Relaxed structures: Ga4PAs2Sb

In Ga4PAs2Sb, one P atom in 4 was replaced by C or Se. All runs used one cell of 32 atoms, in which the atoms and the lattice relaxed.

C substituting for P in Ga4PAs2Sb (P3m1), 1 in 4, relaxed in PBEsol (VASP):
{"group": "P3m1", "cell": {"a": 7.936, "c": 13.295}, "sites": [["As", "1c", "2/3", "1/3", 0.4228], ["As", "1c", "2/3", "1/3", 0.9466], ["As", "3d", 0.1635, 0.3269, 0.9534], ["As", "3d", 0.1643, 0.3286, 0.4201], ["C", "1a", 0, 0, 0.1864], ["Ga", "1a", 0, 0, 0.0347], ["Ga", "1a", 0, 0, 0.4875], ["Ga", "1c", "2/3", "1/3", 0.2353], ["Ga", "1c", "2/3", "1/3", 0.7655], ["Ga", "3d", 0.0021, 0.5011, 0.4811], ["Ga", "3d", 0.1455, 0.2909, 0.2324], ["Ga", "3d", 0.166, 0.3321, 0.7722], ["Ga", "3d", 0.5001, 0.0002, 0.0128], ["P", "3d", 0.0023, 0.5011, 0.189], ["Sb", "1a", 0, 0, 0.6847], ["Sb", "3d", 0.0037, 0.5019, 0.6819]]}

Se substituting for P in Ga4PAs2Sb (P3m1), 1 in 4, relaxed in PBEsol (VASP):
{"group": "P3m1", "cell": {"a": 8.147, "c": 13.255}, "sites": [["As", "1c", "2/3", "1/3", 0.428], ["As", "1c", "2/3", "1/3", 0.9495], ["As", "3d", 0.1677, 0.3354, 0.9475], ["As", "3d", 0.1678, 0.3357, 0.4284], ["Ga", "1a", 0, 0, 0.4838], ["Ga", "1a", 0, 0, 0.9991], ["Ga", "1c", "2/3", "1/3", 0.2417], ["Ga", "1c", "2/3", "1/3", 0.7644], ["Ga", "3d", 0.0001, 0.5, 0.0076], ["Ga", "3d", 0.1664, 0.3327, 0.762], ["Ga", "3d", 0.179, 0.358, 0.244], ["Ga", "3d", 0.5007, 0.0014, 0.4875], ["P", "3d", 0.5004, 0.0008, 0.1868], ["Sb", "1a", 0, 0, 0.6845], ["Sb", "3d", 0.5004, 0.0008, 0.6869], ["Se", "1a", 0, 0, 0.1894]]}
